Relaxed structures: BaCaTi2O6

In BaCaTi2O6, every Ti atom was replaced by Zr, Sn or Hf. Each began in the structure of BaCaTi2O6, and the atoms and the lattice relaxed within its symmetry.

BaCaHf2O6 (Pmm2), held on the lattice of BaCaTi2O6, relaxed in PBEsol (VASP):
{"group": "Pmm2", "cell": {"a": 3.887, "b": 5.568, "c": 5.62}, "sites": [["Ba", "1b", 0, 0.5, 0.4998], ["Ca", "1a", 0, 0, 0.0397], ["Hf", "1c", 0.5, 0, 0.5062], ["Hf", "1d", 0.5, 0.5, 0.0022], ["O", "1a", 0, 0, 0.4541], ["O", "1b", 0, 0.5, 0.9917], ["O", "2h", 0.5, 0.2378, 0.2355], ["O", "2h", 0.5, 0.2496, 0.7476]]}
